Monoclinic LaInSeS from first principles

LaInSeS was built from LaAlSe2 (Pm) by replacing 50% of the Se by S in an ordered pattern, then replacing Al by In.

How was it computed?
HSE06: hybrid DFT (our DFT code), gave the structure
r2SCAN: meta-GGA DFT (our DFT code), relaxed for itself
LC-ωPBE+SOC: hybrid DFT (our DFT code), relaxed for itself
RPA@r2SCAN: random-phase approximation (VASP), at the HSE06 geometry

Computing times, on virtual CPUs of a shared AMD EPYC server
Method | k-points | One run
HSE06 (our DFT code) | 8×7×6 | 2.4 min on 2 CPUs
r2SCAN (our DFT code) | 8×7×6 | 63 s on 1 CPU
r2SCAN+D3(BJ) (VASP) | 8×7×6 | not given
TM (VASP) | 8×7×6 | not given
LC-ωPBE+SOC (our DFT code) | 4×4×3 | 8.2 min on 4 CPUs
RPA@r2SCAN (VASP) | n/a | not given
One run is the wall time to compute the 4-atom cell from scratch, at fixed geometry with those k-points, plus any analysis of its bands, orbitals and charges, which differs between methods. Semilocal runs correct the energies, forces and stresses of LC-ωPBE+SOC (our DFT code) for a coarse k-mesh, and a single run's time leaves them out. The RPA's time for a cell covers about twenty starts of its program, on the primitive cell and several k-meshes, which count as one run.

The formation energy's elemental references include the S8 molecule. The RPA's numerical error is about 5 meV per atom in a crystal with a clear gap and 15 in one without, or at times three times that, so it doesn't resolve smaller differences. LC-ωPBE is a long-range-corrected hybrid that was made for molecules, and leaves out a solid's screening. LC-ωPBE typically makes a semiconductor's gap 4.5 eV too wide.

What does the calculation predict?
Property | Method and value
Band gap (eV) | HSE06 gives 0.61, r2SCAN gives 0.48, LC-ωPBE+SOC gives 4.80
Formation energy (eV/atom) | HSE06 gives −1.535, r2SCAN gives −1.617, RPA@r2SCAN gives −1.552
Volume per atom (Å³) | HSE06 gives 25.49, r2SCAN gives 25.71, LC-ωPBE+SOC gives 25.05
Harmonic-mean electron mass (m_e) | r2SCAN gives 0.602
Harmonic-mean hole mass (m_e) | r2SCAN gives 0.43
Highest TO phonon at Γ (cm⁻¹) | HSE06 gives 205, r2SCAN gives 204

In HSE06 the gap is indirect.

What is known of its stability?
At 0 K, HSE06 finds no imaginary vibration at the zone centre.

Where are the atoms?
{"space_group": "Pm (No. 6)", "abc_angstrom": [4.147, 4.388, 5.927], "angles": [90, 109.05, 90], "sites": [["In", "1b", 0.6703, 0.5, 0.588], ["S", "1a", 0.2803, 0, 0.5853], ["Se", "1b", 0.5504, 0.5, 0.124], ["La", "1a", 0.001, 0, 0.0011]]}